Relaxed structures: Li2SrTa2O7

In Li2SrTa2O7, every O atom was replaced by S or Se. Each began in the structure of Li2SrTa2O7, and the atoms and the lattice relaxed within its symmetry.

Li2SrTa2O7 (I4/mmm), relaxed in PBE (ABINIT):
{"group": "I4/mmm", "cell": {"a": 3.968, "c": 18.475}, "sites": [["Li", "4d", 0, 0.5, 0.25], ["O", "2b", 0, 0, 0.5], ["O", "4e", 0, 0, 0.2837], ["O", "8g", 0, 0.5, 0.1038], ["Sr", "2a", 0, 0, 0], ["Ta", "4e", 0, 0, 0.3857]]}
